Relaxed structures: PbZrO3

In PbZrO3, every Pb atom was replaced by Mg, Ca or Sn. Each began in the structure of PbZrO3, and the atoms and the lattice relaxed within its symmetry.

PbZrO3 (Amm2), unstable to distortion according to a learned potential, relaxed in PBEsol (GPAW):
{"group": "Amm2", "cell": {"a": 4.106, "b": 5.853, "c": 5.985}, "sites": [["O", "2a", 0, 0, 0.6135], ["O", "4e", 0.5, 0.2339, 0.8508], ["Pb", "2a", 0, 0, 0.0048], ["Zr", "2b", 0.5, 0, 0.5622]]}

PbZrO3 (Amm2), unstable to distortion according to a learned potential, relaxed in AM05 (VASP):
{"group": "Amm2", "cell": {"a": 4.112, "b": 5.858, "c": 6.019}, "sites": [["O", "2a", 0, 0, 0.613], ["O", "4e", 0.5, 0.2329, 0.8522], ["Pb", "2a", 0, 0, 0.0019], ["Zr", "2b", 0.5, 0, 0.5628]]}

PbZrO3 (Amm2), unstable to distortion according to a learned potential, relaxed in vdW-DF (SIESTA):
{"group": "Amm2", "cell": {"a": 4.222, "b": 5.988, "c": 6.114}, "sites": [["O", "2a", 0, 0, 0.6068], ["O", "4e", 0.5, 0.2383, 0.8483], ["Pb", "2a", 0, 0, 0.0145], ["Zr", "2b", 0.5, 0, 0.5641]]}

MgZrO3 (Amm2), relaxed in PBEsol (GPAW):
{"group": "Amm2", "cell": {"a": 3.85, "b": 5.649, "c": 6.456}, "sites": [["Mg", "2a", 0, 0, 0.9297], ["O", "2a", 0, 0, 0.632], ["O", "4e", 0.5, 0.2202, 0.8798], ["Zr", "2b", 0.5, 0, 0.5608]]}

CaZrO3 (Amm2), unstable to distortion according to a learned potential, relaxed in AM05 (VASP):
{"group": "Amm2", "cell": {"a": 4.068, "b": 5.741, "c": 6.041}, "sites": [["Ca", "2a", 0, 0, 0.9845], ["O", "2a", 0, 0, 0.6118], ["O", "4e", 0.5, 0.2286, 0.8594], ["Zr", "2b", 0.5, 0, 0.5671]]}

CaZrO3 (Amm2), unstable to distortion according to a learned potential, relaxed in r2SCAN (VASP):
{"group": "Amm2", "cell": {"a": 4.087, "b": 5.763, "c": 6.026}, "sites": [["Ca", "2a", 0, 0, 0.991], ["O", "2a", 0, 0, 0.6088], ["O", "4e", 0.5, 0.2295, 0.8574], ["Zr", "2b", 0.5, 0, 0.5675]]}

CaZrO3 (Amm2), unstable to distortion according to a learned potential, relaxed in vdW-DF (SIESTA):
{"group": "Amm2", "cell": {"a": 4.141, "b": 5.845, "c": 6.123}, "sites": [["Ca", "2a", 0, 0, 0.9922], ["O", "2a", 0, 0, 0.6098], ["O", "4e", 0.5, 0.2314, 0.8568], ["Zr", "2b", 0.5, 0, 0.5663]]}

SnZrO3 (Amm2), unstable to distortion according to a learned potential, relaxed in AM05 (VASP):
{"group": "Amm2", "cell": {"a": 4.048, "b": 5.885, "c": 6.042}, "sites": [["O", "2a", 0, 0, 0.6269], ["O", "4e", 0.5, 0.2275, 0.8578], ["Sn", "2a", 0, 0, 0.9835], ["Zr", "2b", 0.5, 0, 0.556]]}

SnZrO3 (Amm2), unstable to distortion according to a learned potential, relaxed in r2SCAN (VASP):
{"group": "Amm2", "cell": {"a": 4.062, "b": 5.926, "c": 6.049}, "sites": [["O", "2a", 0, 0, 0.6287], ["O", "4e", 0.5, 0.2273, 0.8581], ["Sn", "2a", 0, 0, 0.9825], ["Zr", "2b", 0.5, 0, 0.5547]]}

SnZrO3 (Amm2), unstable to distortion according to a learned potential, relaxed in vdW-DF (SIESTA):
{"group": "Amm2", "cell": {"a": 4.171, "b": 5.995, "c": 6.181}, "sites": [["O", "2a", 0, 0, 0.6215], ["O", "4e", 0.5, 0.2333, 0.8561], ["Sn", "2a", 0, 0, 0.9898], ["Zr", "2b", 0.5, 0, 0.5584]]}

CaZrO3 (Amm2), held on the lattice of PbZrO3, relaxed in PBEsol (GPAW):
{"group": "Amm2", "cell": {"a": 4.106, "b": 5.853, "c": 5.985}, "sites": [["Ca", "2a", 0, 0, 0.9869], ["O", "2a", 0, 0, 0.6082], ["O", "4e", 0.5, 0.2288, 0.8602], ["Zr", "2b", 0.5, 0, 0.5666]]}

CaZrO3 (Amm2), held on the lattice of PbZrO3, relaxed in AM05 (VASP):
{"group": "Amm2", "cell": {"a": 4.112, "b": 5.858, "c": 6.018}, "sites": [["Ca", "2a", 0, 0, 0.9833], ["O", "2a", 0, 0, 0.6098], ["O", "4e", 0.5, 0.2286, 0.8611], ["Zr", "2b", 0.5, 0, 0.5667]]}

CaZrO3 (Amm2), held on the lattice of PbZrO3, relaxed in r2SCAN (VASP):
{"group": "Amm2", "cell": {"a": 4.138, "b": 5.895, "c": 6.022}, "sites": [["Ca", "2a", 0, 0, 0.9887], ["O", "2a", 0, 0, 0.607], ["O", "4e", 0.5, 0.2295, 0.8596], ["Zr", "2b", 0.5, 0, 0.5671]]}

CaZrO3 (Amm2), held on the lattice of PbZrO3, relaxed in vdW-DF (SIESTA):
{"group": "Amm2", "cell": {"a": 4.222, "b": 5.988, "c": 6.114}, "sites": [["Ca", "2a", 0, 0, 0.9892], ["O", "2a", 0, 0, 0.6074], ["O", "4e", 0.5, 0.2313, 0.8597], ["Zr", "2b", 0.5, 0, 0.566]]}
